Relaxed structures: TiRh

Shear strain was applied to TiRh between [100] and [001]. The strain is the decrease of the right angle between them, in hundredths of a radian. Only the atoms relaxed in the strained cells.

TiRh (P4/mmm), unstable to distortion according to a learned potential, relaxed in SCAN (GPAW):
{"group": "P4/mmm", "cell": {"a": 2.934, "c": 3.403}, "sites": [["Rh", "1d", 0.5, 0.5, 0.5], ["Ti", "1a", 0, 0, 0]]}

TiRh (P4/mmm), unstable to distortion according to a learned potential, relaxed in mBEEF (VASP):
{"group": "P4/mmm", "cell": {"a": 2.914, "c": 3.429}, "sites": [["Rh", "1d", 0.5, 0.5, 0.5], ["Ti", "1a", 0, 0, 0]]}

TiRh (P4/mmm), +1.5% shear strain between [100] and [001], relaxed in r2SCAN (VASP):
{"group": "P2/m", "cell": {"a": 2.95, "b": 2.95, "c": 3.394, "beta": 90.86}, "sites": [["Rh", "1h", 0.5, 0.5, 0.5], ["Ti", "1a", 0, 0, 0]]}

TiRh (P4/mmm), +1.5% shear strain between [100] and [001], relaxed in PBEsol (VASP):
{"group": "P2/m", "cell": {"a": 2.924, "b": 2.924, "c": 3.372, "beta": 90.86}, "sites": [["Rh", "1h", 0.5, 0.5, 0.5], ["Ti", "1a", 0, 0, 0]]}

TiRh (P4/mmm), +1.5% shear strain between [100] and [001], relaxed in LDA (Quantum ESPRESSO):
{"group": "P2/m", "cell": {"a": 2.902, "b": 2.902, "c": 3.345, "beta": 90.86}, "sites": [["Rh", "1h", 0.5, 0.5, 0.5], ["Ti", "1a", 0, 0, 0]]}

TiRh (P4/mmm), +1.5% shear strain between [100] and [001], relaxed in mBEEF (VASP):
{"group": "P2/m", "cell": {"a": 2.914, "b": 2.914, "c": 3.429, "beta": 90.86}, "sites": [["Rh", "1h", 0.5, 0.5, 0.5], ["Ti", "1a", 0, 0, 0]]}

TiRh (P4/mmm), +3% shear strain between [100] and [001], relaxed in r2SCAN (VASP):
{"group": "P2/m", "cell": {"a": 2.95, "b": 2.95, "c": 3.394, "beta": 91.72}, "sites": [["Rh", "1h", 0.5, 0.5, 0.5], ["Ti", "1a", 0, 0, 0]]}

TiRh (P4/mmm), +3% shear strain between [100] and [001], relaxed in PBEsol (VASP):
{"group": "P2/m", "cell": {"a": 2.925, "b": 2.924, "c": 3.372, "beta": 91.72}, "sites": [["Rh", "1h", 0.5, 0.5, 0.5], ["Ti", "1a", 0, 0, 0]]}

TiRh (P4/mmm), +3% shear strain between [100] and [001], relaxed in LDA (Quantum ESPRESSO):
{"group": "P2/m", "cell": {"a": 2.902, "b": 2.902, "c": 3.346, "beta": 91.72}, "sites": [["Rh", "1h", 0.5, 0.5, 0.5], ["Ti", "1a", 0, 0, 0]]}

TiRh (P4/mmm), +3% shear strain between [100] and [001], relaxed in mBEEF (VASP):
{"group": "P2/m", "cell": {"a": 2.914, "b": 2.914, "c": 3.43, "beta": 91.72}, "sites": [["Rh", "1h", 0.5, 0.5, 0.5], ["Ti", "1a", 0, 0, 0]]}

TiRh (P4/mmm), +4.5% shear strain between [100] and [001], relaxed in r2SCAN (VASP):
{"group": "P2/m", "cell": {"a": 2.95, "b": 2.95, "c": 3.394, "beta": 92.58}, "sites": [["Rh", "1h", 0.5, 0.5, 0.5], ["Ti", "1a", 0, 0, 0]]}

TiRh (P4/mmm), +4.5% shear strain between [100] and [001], relaxed in PBEsol (VASP):
{"group": "P2/m", "cell": {"a": 2.925, "b": 2.924, "c": 3.372, "beta": 92.58}, "sites": [["Rh", "1h", 0.5, 0.5, 0.5], ["Ti", "1a", 0, 0, 0]]}

TiRh (P4/mmm), +4.5% shear strain between [100] and [001], relaxed in LDA (Quantum ESPRESSO):
{"group": "P2/m", "cell": {"a": 2.902, "b": 2.902, "c": 3.346, "beta": 92.58}, "sites": [["Rh", "1h", 0.5, 0.5, 0.5], ["Ti", "1a", 0, 0, 0]]}

TiRh (P4/mmm), +4.5% shear strain between [100] and [001], relaxed in SCAN (GPAW):
{"group": "P2/m", "cell": {"a": 2.934, "b": 2.934, "c": 3.405, "beta": 92.58}, "sites": [["Rh", "1h", 0.5, 0.5, 0.5], ["Ti", "1a", 0, 0, 0]]}

TiRh (P4/mmm), +4.5% shear strain between [100] and [001], relaxed in mBEEF (VASP):
{"group": "P2/m", "cell": {"a": 2.915, "b": 2.914, "c": 3.43, "beta": 92.58}, "sites": [["Rh", "1h", 0.5, 0.5, 0.5], ["Ti", "1a", 0, 0, 0]]}
